Relaxed structures: Ga3Se2S

Biaxial strain was applied to Ga3Se2S in the (0001) plane. Positive strain is tensile. The atoms and the rest of the lattice relaxed, so that the only stress is the imposed one.

Ga3Se2S (P3m1), relaxed in HSE06+D3 (VASP):
{"group": "P3m1", "cell": {"a": 3.701, "c": 24.253}, "sites": [["Ga", "1a", 0, 0, 0.054], ["Ga", "1a", 0, 0, 0.9531], ["Ga", "1b", "1/3", "2/3", 0.6129], ["Ga", "1b", "1/3", "2/3", 0.7138], ["Ga", "1c", "2/3", "1/3", 0.2829], ["Ga", "1c", "2/3", "1/3", 0.3842], ["S", "1b", "1/3", "2/3", 0.2414], ["S", "1b", "1/3", "2/3", 0.4258], ["Se", "1a", 0, 0, 0.5643], ["Se", "1a", 0, 0, 0.7624], ["Se", "1c", "2/3", "1/3", 0.1026], ["Se", "1c", "2/3", "1/3", 0.9045]]}

Ga3Se2S (P3m1), relaxed in r2SCAN+D3(BJ) (VASP):
{"group": "P3m1", "cell": {"a": 3.696, "c": 23.76}, "sites": [["Ga", "1a", 0, 0, 0.054], ["Ga", "1a", 0, 0, 0.9519], ["Ga", "1b", "1/3", "2/3", 0.6124], ["Ga", "1b", "1/3", "2/3", 0.7145], ["Ga", "1c", "2/3", "1/3", 0.2828], ["Ga", "1c", "2/3", "1/3", 0.3855], ["S", "1b", "1/3", "2/3", 0.2401], ["S", "1b", "1/3", "2/3", 0.4281], ["Se", "1a", 0, 0, 0.5627], ["Se", "1a", 0, 0, 0.7643], ["Se", "1c", "2/3", "1/3", 0.1037], ["Se", "1c", "2/3", "1/3", 0.9021]]}

Ga3Se2S (P3m1), relaxed in PBEsol+D3(BJ) (GPAW):
{"group": "P3m1", "cell": {"a": 3.669, "c": 22.89}, "sites": [["Ga", "1a", 0, 0, 0.0562], ["Ga", "1a", 0, 0, 0.9504], ["Ga", "1b", "1/3", "2/3", 0.6105], ["Ga", "1b", "1/3", "2/3", 0.7163], ["Ga", "1c", "2/3", "1/3", 0.2808], ["Ga", "1c", "2/3", "1/3", 0.387], ["S", "1b", "1/3", "2/3", 0.235], ["S", "1b", "1/3", "2/3", 0.4328], ["Se", "1a", 0, 0, 0.5576], ["Se", "1a", 0, 0, 0.7692], ["Se", "1c", "2/3", "1/3", 0.109], ["Se", "1c", "2/3", "1/3", 0.8973]]}

Ga3Se2S (P3m1), -1.5% biaxial strain in the (0001) plane, relaxed in HSE06+D3 (VASP):
{"group": "P3m1", "cell": {"a": 3.647, "c": 24.442}, "sites": [["Ga", "1a", 0, 0, 0.0532], ["Ga", "1a", 0, 0, 0.9532], ["Ga", "1b", "1/3", "2/3", 0.6135], ["Ga", "1b", "1/3", "2/3", 0.7135], ["Ga", "1c", "2/3", "1/3", 0.2835], ["Ga", "1c", "2/3", "1/3", 0.384], ["S", "1b", "1/3", "2/3", 0.2412], ["S", "1b", "1/3", "2/3", 0.4263], ["Se", "1a", 0, 0, 0.5642], ["Se", "1a", 0, 0, 0.7628], ["Se", "1c", "2/3", "1/3", 0.1025], ["Se", "1c", "2/3", "1/3", 0.9039]]}

Ga3Se2S (P3m1), -1.5% biaxial strain in the (0001) plane, relaxed in rev-vdW-DF2 (VASP):
{"group": "P3m1", "cell": {"a": 3.674, "c": 23.951}, "sites": [["Ga", "1a", 0, 0, 0.0542], ["Ga", "1a", 0, 0, 0.9521], ["Ga", "1b", "1/3", "2/3", 0.6122], ["Ga", "1b", "1/3", "2/3", 0.7143], ["Ga", "1c", "2/3", "1/3", 0.2828], ["Ga", "1c", "2/3", "1/3", 0.3854], ["S", "1b", "1/3", "2/3", 0.2386], ["S", "1b", "1/3", "2/3", 0.4295], ["Se", "1a", 0, 0, 0.5608], ["Se", "1a", 0, 0, 0.7657], ["Se", "1c", "2/3", "1/3", 0.1056], ["Se", "1c", "2/3", "1/3", 0.9007]]}

Ga3Se2S (P3m1), -1.5% biaxial strain in the (0001) plane, relaxed in r2SCAN+D3(BJ) (VASP):
{"group": "P3m1", "cell": {"a": 3.641, "c": 23.956}, "sites": [["Ga", "1a", 0, 0, 0.0539], ["Ga", "1a", 0, 0, 0.9528], ["Ga", "1b", "1/3", "2/3", 0.6131], ["Ga", "1b", "1/3", "2/3", 0.7143], ["Ga", "1c", "2/3", "1/3", 0.2827], ["Ga", "1c", "2/3", "1/3", 0.3843], ["S", "1b", "1/3", "2/3", 0.2393], ["S", "1b", "1/3", "2/3", 0.4277], ["Se", "1a", 0, 0, 0.5626], ["Se", "1a", 0, 0, 0.7647], ["Se", "1c", "2/3", "1/3", 0.1043], ["Se", "1c", "2/3", "1/3", 0.9023]]}

Ga3Se2S (P3m1), -1.5% biaxial strain in the (0001) plane, relaxed in PBEsol+D3(BJ) (GPAW):
{"group": "P3m1", "cell": {"a": 3.614, "c": 23.113}, "sites": [["Ga", "1a", 0, 0, 0.0555], ["Ga", "1a", 0, 0, 0.9508], ["Ga", "1b", "1/3", "2/3", 0.6112], ["Ga", "1b", "1/3", "2/3", 0.7159], ["Ga", "1c", "2/3", "1/3", 0.2813], ["Ga", "1c", "2/3", "1/3", 0.3865], ["S", "1b", "1/3", "2/3", 0.2347], ["S", "1b", "1/3", "2/3", 0.4331], ["Se", "1a", 0, 0, 0.5575], ["Se", "1a", 0, 0, 0.7695], ["Se", "1c", "2/3", "1/3", 0.109], ["Se", "1c", "2/3", "1/3", 0.8971]]}

Ga3Se2S (P3m1), -0.75% biaxial strain in the (0001) plane, relaxed in HSE06+D3 (VASP):
{"group": "P3m1", "cell": {"a": 3.675, "c": 24.391}, "sites": [["Ga", "1a", 0, 0, 0.0532], ["Ga", "1a", 0, 0, 0.9529], ["Ga", "1b", "1/3", "2/3", 0.6136], ["Ga", "1b", "1/3", "2/3", 0.7139], ["Ga", "1c", "2/3", "1/3", 0.2833], ["Ga", "1c", "2/3", "1/3", 0.3841], ["S", "1b", "1/3", "2/3", 0.2414], ["S", "1b", "1/3", "2/3", 0.426], ["Se", "1a", 0, 0, 0.5647], ["Se", "1a", 0, 0, 0.7627], ["Se", "1c", "2/3", "1/3", 0.102], ["Se", "1c", "2/3", "1/3", 0.904]]}

Ga3Se2S (P3m1), -0.75% biaxial strain in the (0001) plane, relaxed in rev-vdW-DF2 (VASP):
{"group": "P3m1", "cell": {"a": 3.702, "c": 23.83}, "sites": [["Ga", "1a", 0, 0, 0.0546], ["Ga", "1a", 0, 0, 0.952], ["Ga", "1b", "1/3", "2/3", 0.6119], ["Ga", "1b", "1/3", "2/3", 0.7146], ["Ga", "1c", "2/3", "1/3", 0.2825], ["Ga", "1c", "2/3", "1/3", 0.3856], ["S", "1b", "1/3", "2/3", 0.2386], ["S", "1b", "1/3", "2/3", 0.4294], ["Se", "1a", 0, 0, 0.5608], ["Se", "1a", 0, 0, 0.7657], ["Se", "1c", "2/3", "1/3", 0.1057], ["Se", "1c", "2/3", "1/3", 0.9008]]}

Ga3Se2S (P3m1), -0.75% biaxial strain in the (0001) plane, relaxed in r2SCAN+D3(BJ) (VASP):
{"group": "P3m1", "cell": {"a": 3.669, "c": 23.863}, "sites": [["Ga", "1a", 0, 0, 0.0539], ["Ga", "1a", 0, 0, 0.9523], ["Ga", "1b", "1/3", "2/3", 0.613], ["Ga", "1b", "1/3", "2/3", 0.7146], ["Ga", "1c", "2/3", "1/3", 0.2826], ["Ga", "1c", "2/3", "1/3", 0.3846], ["S", "1b", "1/3", "2/3", 0.2395], ["S", "1b", "1/3", "2/3", 0.4277], ["Se", "1a", 0, 0, 0.5629], ["Se", "1a", 0, 0, 0.7647], ["Se", "1c", "2/3", "1/3", 0.104], ["Se", "1c", "2/3", "1/3", 0.9022]]}

Ga3Se2S (P3m1), -0.75% biaxial strain in the (0001) plane, relaxed in PBEsol+D3(BJ) (GPAW):
{"group": "P3m1", "cell": {"a": 3.641, "c": 22.998}, "sites": [["Ga", "1a", 0, 0, 0.0558], ["Ga", "1a", 0, 0, 0.9506], ["Ga", "1b", "1/3", "2/3", 0.6109], ["Ga", "1b", "1/3", "2/3", 0.7161], ["Ga", "1c", "2/3", "1/3", 0.281], ["Ga", "1c", "2/3", "1/3", 0.3867], ["S", "1b", "1/3", "2/3", 0.2348], ["S", "1b", "1/3", "2/3", 0.4329], ["Se", "1a", 0, 0, 0.5576], ["Se", "1a", 0, 0, 0.7694], ["Se", "1c", "2/3", "1/3", 0.109], ["Se", "1c", "2/3", "1/3", 0.8972]]}

Ga3Se2S (P3m1), +0.75% biaxial strain in the (0001) plane, relaxed in rev-vdW-DF2 (VASP):
{"group": "P3m1", "cell": {"a": 3.758, "c": 23.584}, "sites": [["Ga", "1a", 0, 0, 0.0555], ["Ga", "1a", 0, 0, 0.9516], ["Ga", "1b", "1/3", "2/3", 0.6112], ["Ga", "1b", "1/3", "2/3", 0.7151], ["Ga", "1c", "2/3", "1/3", 0.2817], ["Ga", "1c", "2/3", "1/3", 0.386], ["S", "1b", "1/3", "2/3", 0.2385], ["S", "1b", "1/3", "2/3", 0.4292], ["Se", "1a", 0, 0, 0.5606], ["Se", "1a", 0, 0, 0.7657], ["Se", "1c", "2/3", "1/3", 0.106], ["Se", "1c", "2/3", "1/3", 0.9009]]}

Ga3Se2S (P3m1), +0.75% biaxial strain in the (0001) plane, relaxed in r2SCAN+D3(BJ) (VASP):
{"group": "P3m1", "cell": {"a": 3.724, "c": 23.626}, "sites": [["Ga", "1a", 0, 0, 0.055], ["Ga", "1a", 0, 0, 0.9522], ["Ga", "1b", "1/3", "2/3", 0.6113], ["Ga", "1b", "1/3", "2/3", 0.7141], ["Ga", "1c", "2/3", "1/3", 0.2827], ["Ga", "1c", "2/3", "1/3", 0.3859], ["S", "1b", "1/3", "2/3", 0.2403], ["S", "1b", "1/3", "2/3", 0.4281], ["Se", "1a", 0, 0, 0.5618], ["Se", "1a", 0, 0, 0.7636], ["Se", "1c", "2/3", "1/3", 0.1044], ["Se", "1c", "2/3", "1/3", 0.9026]]}

Ga3Se2S (P3m1), +0.75% biaxial strain in the (0001) plane, relaxed in PBEsol+D3(BJ) (GPAW):
{"group": "P3m1", "cell": {"a": 3.697, "c": 22.761}, "sites": [["Ga", "1a", 0, 0, 0.0565], ["Ga", "1a", 0, 0, 0.9501], ["Ga", "1b", "1/3", "2/3", 0.6102], ["Ga", "1b", "1/3", "2/3", 0.7167], ["Ga", "1c", "2/3", "1/3", 0.2804], ["Ga", "1c", "2/3", "1/3", 0.3873], ["S", "1b", "1/3", "2/3", 0.235], ["S", "1b", "1/3", "2/3", 0.4326], ["Se", "1a", 0, 0, 0.5576], ["Se", "1a", 0, 0, 0.7693], ["Se", "1c", "2/3", "1/3", 0.109], ["Se", "1c", "2/3", "1/3", 0.8974]]}

Ga3Se2S (P3m1), +1.5% biaxial strain in the (0001) plane, relaxed in HSE06+D3 (VASP):
{"group": "P3m1", "cell": {"a": 3.758, "c": 24.012}, "sites": [["Ga", "1a", 0, 0, 0.0543], ["Ga", "1a", 0, 0, 0.9524], ["Ga", "1b", "1/3", "2/3", 0.6123], ["Ga", "1b", "1/3", "2/3", 0.7142], ["Ga", "1c", "2/3", "1/3", 0.2827], ["Ga", "1c", "2/3", "1/3", 0.3851], ["S", "1b", "1/3", "2/3", 0.2419], ["S", "1b", "1/3", "2/3", 0.4259], ["Se", "1a", 0, 0, 0.5643], ["Se", "1a", 0, 0, 0.7622], ["Se", "1c", "2/3", "1/3", 0.1023], ["Se", "1c", "2/3", "1/3", 0.9044]]}

Ga3Se2S (P3m1), +1.5% biaxial strain in the (0001) plane, relaxed in rev-vdW-DF2 (VASP):
{"group": "P3m1", "cell": {"a": 3.786, "c": 23.471}, "sites": [["Ga", "1a", 0, 0, 0.0559], ["Ga", "1a", 0, 0, 0.9515], ["Ga", "1b", "1/3", "2/3", 0.6109], ["Ga", "1b", "1/3", "2/3", 0.7153], ["Ga", "1c", "2/3", "1/3", 0.2814], ["Ga", "1c", "2/3", "1/3", 0.3862], ["S", "1b", "1/3", "2/3", 0.2386], ["S", "1b", "1/3", "2/3", 0.429], ["Se", "1a", 0, 0, 0.5606], ["Se", "1a", 0, 0, 0.7656], ["Se", "1c", "2/3", "1/3", 0.1061], ["Se", "1c", "2/3", "1/3", 0.9011]]}

Ga3Se2S (P3m1), +1.5% biaxial strain in the (0001) plane, relaxed in r2SCAN+D3(BJ) (VASP):
{"group": "P3m1", "cell": {"a": 3.752, "c": 23.526}, "sites": [["Ga", "1a", 0, 0, 0.0554], ["Ga", "1a", 0, 0, 0.9521], ["Ga", "1b", "1/3", "2/3", 0.611], ["Ga", "1b", "1/3", "2/3", 0.7143], ["Ga", "1c", "2/3", "1/3", 0.2823], ["Ga", "1c", "2/3", "1/3", 0.386], ["S", "1b", "1/3", "2/3", 0.2404], ["S", "1b", "1/3", "2/3", 0.4278], ["Se", "1a", 0, 0, 0.5619], ["Se", "1a", 0, 0, 0.7635], ["Se", "1c", "2/3", "1/3", 0.1045], ["Se", "1c", "2/3", "1/3", 0.9028]]}

Ga3Se2S (P3m1), +1.5% biaxial strain in the (0001) plane, relaxed in PBEsol+D3(BJ) (GPAW):
{"group": "P3m1", "cell": {"a": 3.724, "c": 22.636}, "sites": [["Ga", "1a", 0, 0, 0.0569], ["Ga", "1a", 0, 0, 0.9499], ["Ga", "1b", "1/3", "2/3", 0.6099], ["Ga", "1b", "1/3", "2/3", 0.7169], ["Ga", "1c", "2/3", "1/3", 0.28], ["Ga", "1c", "2/3", "1/3", 0.3875], ["S", "1b", "1/3", "2/3", 0.235], ["S", "1b", "1/3", "2/3", 0.4325], ["Se", "1a", 0, 0, 0.5576], ["Se", "1a", 0, 0, 0.7692], ["Se", "1c", "2/3", "1/3", 0.1091], ["Se", "1c", "2/3", "1/3", 0.8975]]}

Ga3Se2S (P3m1), +1.5% biaxial strain in the (0001) plane, other dimensions held, relaxed in HSE06+D3 (VASP):
{"group": "P3m1", "cell": {"a": 3.758, "c": 24.321}, "sites": [["Ga", "1a", 0, 0, 0.0542], ["Ga", "1a", 0, 0, 0.9535], ["Ga", "1b", "1/3", "2/3", 0.6126], ["Ga", "1b", "1/3", "2/3", 0.7134], ["Ga", "1c", "2/3", "1/3", 0.2831], ["Ga", "1c", "2/3", "1/3", 0.3842], ["S", "1b", "1/3", "2/3", 0.2427], ["S", "1b", "1/3", "2/3", 0.4246], ["Se", "1a", 0, 0, 0.5651], ["Se", "1a", 0, 0, 0.7609], ["Se", "1c", "2/3", "1/3", 0.1017], ["Se", "1c", "2/3", "1/3", 0.906]]}

Ga3Se2S (P3m1), +1.5% biaxial strain in the (0001) plane, other dimensions held, relaxed in rev-vdW-DF2 (VASP):
{"group": "P3m1", "cell": {"a": 3.786, "c": 23.708}, "sites": [["Ga", "1a", 0, 0, 0.0553], ["Ga", "1a", 0, 0, 0.9518], ["Ga", "1b", "1/3", "2/3", 0.6114], ["Ga", "1b", "1/3", "2/3", 0.7149], ["Ga", "1c", "2/3", "1/3", 0.2819], ["Ga", "1c", "2/3", "1/3", 0.3858], ["S", "1b", "1/3", "2/3", 0.2394], ["S", "1b", "1/3", "2/3", 0.4283], ["Se", "1a", 0, 0, 0.5615], ["Se", "1a", 0, 0, 0.7648], ["Se", "1c", "2/3", "1/3", 0.1051], ["Se", "1c", "2/3", "1/3", 0.9018]]}

Ga3Se2S (P3m1), +1.5% biaxial strain in the (0001) plane, other dimensions held, relaxed in r2SCAN+D3(BJ) (VASP):
{"group": "P3m1", "cell": {"a": 3.752, "c": 23.753}, "sites": [["Ga", "1a", 0, 0, 0.0546], ["Ga", "1a", 0, 0, 0.9521], ["Ga", "1b", "1/3", "2/3", 0.6118], ["Ga", "1b", "1/3", "2/3", 0.7142], ["Ga", "1c", "2/3", "1/3", 0.2827], ["Ga", "1c", "2/3", "1/3", 0.3856], ["S", "1b", "1/3", "2/3", 0.2411], ["S", "1b", "1/3", "2/3", 0.4271], ["Se", "1a", 0, 0, 0.563], ["Se", "1a", 0, 0, 0.763], ["Se", "1c", "2/3", "1/3", 0.1034], ["Se", "1c", "2/3", "1/3", 0.9033]]}

Ga3Se2S (P3m1), +1.5% biaxial strain in the (0001) plane, other dimensions held, relaxed in PBEsol+D3(BJ) (GPAW):
{"group": "P3m1", "cell": {"a": 3.724, "c": 22.88}, "sites": [["Ga", "1a", 0, 0, 0.0564], ["Ga", "1a", 0, 0, 0.9503], ["Ga", "1b", "1/3", "2/3", 0.6104], ["Ga", "1b", "1/3", "2/3", 0.7165], ["Ga", "1c", "2/3", "1/3", 0.2805], ["Ga", "1c", "2/3", "1/3", 0.387], ["S", "1b", "1/3", "2/3", 0.2358], ["S", "1b", "1/3", "2/3", 0.4317], ["Se", "1a", 0, 0, 0.5585], ["Se", "1a", 0, 0, 0.7684], ["Se", "1c", "2/3", "1/3", 0.1082], ["Se", "1c", "2/3", "1/3", 0.8983]]}
